Relaxed structures: Zn3Hg5Se4Te4

In Zn3Hg5Se4Te4, every Hg atom was replaced by Cd or Pb. Each began in the structure of Zn3Hg5Se4Te4, and the atoms and the lattice relaxed within its symmetry.

Zn3Hg5Se4Te4 (Cm), relaxed in AM05 (SIESTA):
{"group": "Cm", "cell": {"a": 15.22, "b": 8.777, "c": 7.183, "beta": 90.01}, "sites": [["Hg", "2a", 0.4149, 0, 0.9935], ["Hg", "4b", 0.1553, 0.2453, 0.979], ["Hg", "4b", 0.3298, 0.2531, 0.5082], ["Se", "2a", 0.4182, 0, 0.6201], ["Se", "2a", 0.4193, 0.5, 0.6392], ["Se", "4b", 0.1541, 0.249, 0.6092], ["Te", "2a", 0.0694, 0, 0.1456], ["Te", "2a", 0.0809, 0.5, 0.1505], ["Te", "4b", 0.3284, 0.2615, 0.1146], ["Zn", "2a", 0.0753, 0, 0.5226], ["Zn", "2a", 0.0764, 0.5, 0.5226], ["Zn", "2a", 0.4141, 0.5, 0.9841]]}

Zn3Cd5Se4Te4 (Cm), relaxed in PBEsol (VASP):
{"group": "Cm", "cell": {"a": 15.0, "b": 8.636, "c": 7.11, "beta": 90.01}, "sites": [["Cd", "2a", 0.4141, 0, 0.9859], ["Cd", "4b", 0.1575, 0.2467, 0.9794], ["Cd", "4b", 0.3281, 0.2536, 0.5136], ["Se", "2a", 0.4185, 0, 0.6163], ["Se", "2a", 0.4193, 0.5, 0.6406], ["Se", "4b", 0.1532, 0.249, 0.61], ["Te", "2a", 0.0699, 0, 0.1445], ["Te", "2a", 0.0799, 0.5, 0.1491], ["Te", "4b", 0.3295, 0.2611, 0.1188], ["Zn", "2a", 0.075, 0, 0.5171], ["Zn", "2a", 0.0769, 0.5, 0.5176], ["Zn", "2a", 0.4137, 0.5, 0.9854]]}

Zn3Pb5Se4Te4 (Cm), unstable to distortion according to a learned potential, relaxed in PBEsol (VASP):
{"group": "Cm", "cell": {"a": 19.491, "b": 8.453, "c": 6.445, "beta": 93.1}, "sites": [["Pb", "2a", 0.4351, 0, 0.0255], ["Pb", "4b", 0.161, 0.2006, 0.0433], ["Pb", "4b", 0.3411, 0.2438, 0.5389], ["Se", "2a", 0.4321, 0.5, 0.6045], ["Se", "2a", 0.4452, 0, 0.5643], ["Se", "4b", 0.1309, 0.2388, 0.616], ["Te", "2a", 0.0319, 0, 0.1276], ["Te", "2a", 0.0929, 0.5, 0.1337], ["Te", "4b", 0.3271, 0.259, 0.0512], ["Zn", "2a", 0.0619, 0, 0.5283], ["Zn", "2a", 0.0783, 0.5, 0.5406], ["Zn", "2a", 0.4064, 0.5, 0.9764]]}

Zn3Pb5Se4Te4 (Cm), unstable to distortion according to a learned potential, relaxed in AM05 (SIESTA):
{"group": "Cm", "cell": {"a": 19.687, "b": 8.588, "c": 6.516, "beta": 91.44}, "sites": [["Pb", "2a", 0.4332, 0, 0.0266], ["Pb", "4b", 0.1597, 0.2036, 0.0308], ["Pb", "4b", 0.3416, 0.2461, 0.5498], ["Se", "2a", 0.4328, 0.5, 0.611], ["Se", "2a", 0.4439, 0, 0.5665], ["Se", "4b", 0.1325, 0.2398, 0.603], ["Te", "2a", 0.0333, 0, 0.1262], ["Te", "2a", 0.0902, 0.5, 0.1244], ["Te", "4b", 0.3271, 0.2604, 0.0662], ["Zn", "2a", 0.0635, 0, 0.5261], ["Zn", "2a", 0.0783, 0.5, 0.5346], ["Zn", "2a", 0.4068, 0.5, 0.9851]]}

Zn3Pb5Se4Te4 (Cm), held on the lattice of Zn3Hg5Se4Te4, relaxed in r2SCAN (VASP):
{"group": "Cm", "cell": {"a": 15.195, "b": 8.705, "c": 7.212, "beta": 90.15}, "sites": [["Pb", "2a", 0.2065, 0, 0.0586], ["Pb", "4b", 0.108, 0.2923, 0.5114], ["Pb", "4b", 0.3706, 0.3037, 0.0212], ["Se", "2a", 0.1865, 0, 0.4557], ["Se", "2a", 0.2142, 0.5, 0.2486], ["Se", "4b", 0.4162, 0.2446, 0.3998], ["Te", "2a", 0.25, 0.5, 0.7311], ["Te", "2a", 0.4031, 0, 0.8384], ["Te", "4b", 0.0676, 0.2174, 0.9353], ["Zn", "2a", 0.121, 0.5, 0.9836], ["Zn", "2a", 0.3445, 0, 0.5026], ["Zn", "2a", 0.3496, 0.5, 0.4463]]}

Zn3Pb5Se4Te4 (Cm), held on the lattice of Zn3Hg5Se4Te4, relaxed in PBEsol (VASP):
{"group": "Cm", "cell": {"a": 15.052, "b": 8.656, "c": 7.154, "beta": 90.08}, "sites": [["Pb", "2a", 0.2113, 0, 0.0567], ["Pb", "4b", 0.1074, 0.2924, 0.5137], ["Pb", "4b", 0.3656, 0.3021, 0.021], ["Se", "2a", 0.1877, 0, 0.452], ["Se", "2a", 0.2129, 0.5, 0.2464], ["Se", "4b", 0.417, 0.2448, 0.3989], ["Te", "2a", 0.2488, 0.5, 0.7319], ["Te", "2a", 0.4142, 0, 0.837], ["Te", "4b", 0.067, 0.2116, 0.938], ["Zn", "2a", 0.1152, 0.5, 0.9815], ["Zn", "2a", 0.3458, 0, 0.5062], ["Zn", "2a", 0.35, 0.5, 0.4451]]}
